Crystal record: CaOs2As2 (I4/mmm)

CaOs2As2 was derived from CaRu2As2 (I4/mmm) by replacing Ru by Os.

Method
Our DFT code relaxed the cell in r2SCAN, with our DFT code's soft PAW datasets, plane waves to 500 eV, Gaussian smearing of 0.1 eV. A copy was also relaxed with PBEsol (our DFT code).

Computing times, on virtual CPUs of a shared Intel Xeon server
Method | k-points | One run
r2SCAN (our DFT code) | 9×9×9 | 67 s on 1 CPU
PBEsol (our DFT code) | 9×9×9 | 50 s on 1 CPU
MS-B86bl (VASP) | 9×9×9 | not given
SCAN (GPAW) | 9×9×9 | not given
HSE06 (our DFT code) | 7×7×7 | 66 s on 4 CPUs
RPA@r2SCAN (VASP) | n/a | not given
One run is the wall time to compute the 5-atom cell from scratch, at fixed geometry with those k-points, plus any analysis of its bands, orbitals and charges, which differs between methods. The RPA's time for a cell covers about twenty starts of its program, on the primitive cell and several k-meshes, which count as one run.

The plasma energy is the unscreened one, from the bands' slopes on the Fermi surface, which was sampled on a fine grid of its own, and not on the k-mesh. It is not the plasmon's energy, which is shifted by transitions between bands. Among metals that have been measured, Drude fits to optical data mostly come within 10% of such values for simple and noble metals. They are up to about 40% lower for transition metals and their compounds, and lower still for strongly correlated ones. The mean over directions is a root mean square. Spin-orbit coupling can matter with Os: in tests on metals with 5d elements, it lowered the plasma energy by 5% typically and 17% at most. The resistivity is only the part that phonons cause in a perfect, ordered crystal, by the Boltzmann equation with harmonic phonons and no thermal expansion. In tests, half of 74 compounds measured 1.1 to 2 times r2SCAN's value, or 1.2 to 2.1 times PBEsol's, in part from their defects. A quarter measured more, carbides often several times as much, and a few about a third less than was computed. Spin-orbit coupling is left out, and can matter with Os: in tests with Ta, W, Re, Ir and Pt, leaving it out put the resistivity 4 to 36% low. The mean over directions is the inverse of the mean conductivity, and is near a polycrystal's value.

Properties
Property | Method and value
Formation energy (eV/atom) | r2SCAN gives −0.374, PBEsol gives −0.294
Volume per atom (Å³) | r2SCAN gives 18.30, PBEsol gives 17.94
Resistivity from phonons at 300 K (mean over directions), in μΩ cm | r2SCAN gives 40.3, PBEsol gives 35.9
Drude plasma energy (mean over directions), in eV | r2SCAN gives 3.60, PBEsol gives 3.57

It has no band gap in r2SCAN. It has none in HSE06 either.

Stability
At 0 K, r2SCAN finds no imaginary vibration in a supercell of 320 atoms. The RPA's numerical error is about 5 meV per atom in a crystal with a clear gap and 15 in one without, or at times three times that, so it doesn't resolve smaller differences. In RPA@r2SCAN (VASP), at the r2SCAN geometry, this crystal's formation energy from the elements is −0.271 eV/atom.

Structure
data_CaOs2As2
_symmetry_space_group_name_H-M 'I4/mmm'
_symmetry_Int_Tables_number 139
_cell_length_a 4.219
_cell_length_b 4.219
_cell_length_c 10.283
_cell_angle_alpha 90
_cell_angle_beta 90
_cell_angle_gamma 90
loop_
_atom_site_label
_atom_site_fract_x
_atom_site_fract_y
_atom_site_fract_z
Ca1 0 0 0
As1 0 0 0.3667
Os1 0 0.5 0.25